Cubic Pd2AgAs from first principles

This crystal was modelled from Pd2AgSb (Fm-3m) by replacing Sb by As.

r2SCAN: meta-GGA DFT (our DFT code), gave the structure
HSE06: hybrid DFT (our DFT code), relaxed for itself

Computing times, on virtual CPUs of a shared AMD EPYC server
Method | k-points | One run
r2SCAN (our DFT code) | 11×11×11 | 29 s on 1 CPU
r2SCAN (VASP) | 11×11×11 | not given
r2SCAN+rVV10 (VASP) | 11×11×11 | not given
HSE06 (our DFT code) | 9×9×9 | 29 s on 6 CPUs
HISS (our DFT code) | 9×9×9 | 29 s on 6 CPUs
PBEsol+DMFT (w2dynamics) | 16×16×16 | not given
One run is the wall time to compute the 4-atom cell from scratch, at fixed geometry with those k-points, plus any analysis of its bands, orbitals and charges, which differs between methods. DMFT's k-points and times are for primitive cells, which can have fewer atoms, and one run covers its bands and all the iterations of its loop.

A machine-learned potential finds that this structure, once disturbed, distorts and gains at least 81 meV per atom. The plasma energy is the unscreened one, from the bands' slopes on the Fermi surface, which was sampled on a fine grid of its own, and not on the k-mesh. It is not the plasmon's energy, which is shifted by transitions between bands. Among metals that have been measured, Drude fits to optical data mostly come within 10% of such values for simple and noble metals. They are up to about 40% lower for transition metals and their compounds, and lower still for strongly correlated ones. The product ρλ of resistivity and mean free path follows from the Fermi surface alone, which was sampled on a fine grid of its own, and not on the k-mesh. It assumes one mean free path λ for all electrons, and gives neither ρ nor λ by itself. The smaller it is, the less resistivity a thin film's or wire's surfaces add. As a guide to real films it is rough: among metals that have been measured, fits to resistivity against thickness match it for some, and are larger for most, at times tenfold. HSE06 tends to make a metal's bands too wide and its moments too large, so a GGA is often nearer to measurement.

The crystal is cubic (Fm-3m). Its primitive cell in POSCAR format:
Pd2AgAs
1.0
0 3.1654 3.1654
3.1654 0 3.1654
3.1654 3.1654 0
Pd Ag As
2 1 1
Direct
0.25 0.25 0.25
0.75 0.75 0.75
0 0 0
0.5 0.5 0.5

Property | r2SCAN | HSE06
Formation energy (eV/atom) | −0.148 | −0.265
Volume per atom (Å³) | 15.86 | 15.79
Drude plasma energy (mean over directions), in eV | 5.78 | n/a
Resistivity times mean free path, ρλ (mean over directions), in 10⁻¹⁶ Ω m² | 10.8 | n/a

It has no band gap in r2SCAN. It has none in HSE06 or HISS either. Dynamical mean-field theory (PBEsol+DMFT in w2dynamics; U = 5.1 eV and J = 0.7 eV on Pd d; a static U of 2 eV on As p) describes the paramagnet at 600 K. Such results depend on U and J, and some true Mott insulators stay metals. The paramagnet is a Fermi liquid. It has a mass enhancement of 1.0 and no large unscreened d moment.

At 0 K, PBEsol in our DFT code finds no imaginary vibration at the zone centre, though the machine-learned potential MACE-MPA-0 finds almost no stiffness against one strain.